Relaxed structures: SrPbP

In SrPbP, every Sr atom was replaced by Ca, Ba or La. Each began in the structure of SrPbP, and the atoms and the lattice relaxed within its symmetry.

LaPbP (P-6m2), unstable to distortion according to a learned potential, relaxed in PBE (Quantum ESPRESSO):
{"group": "P-6m2", "cell": {"a": 4.827, "c": 4.094}, "sites": [["La", "1a", 0, 0, 0], ["P", "1f", "2/3", "1/3", 0.5], ["Pb", "1d", "1/3", "2/3", 0.5]]}

BaPbP (P-6m2), held on the lattice of SrPbP, relaxed in PBE (Quantum ESPRESSO):
{"group": "P-6m2", "cell": {"a": 4.882, "c": 4.347}, "sites": [["Ba", "1a", 0, 0, 0], ["P", "1f", "2/3", "1/3", 0.5], ["Pb", "1d", "1/3", "2/3", 0.5]]}
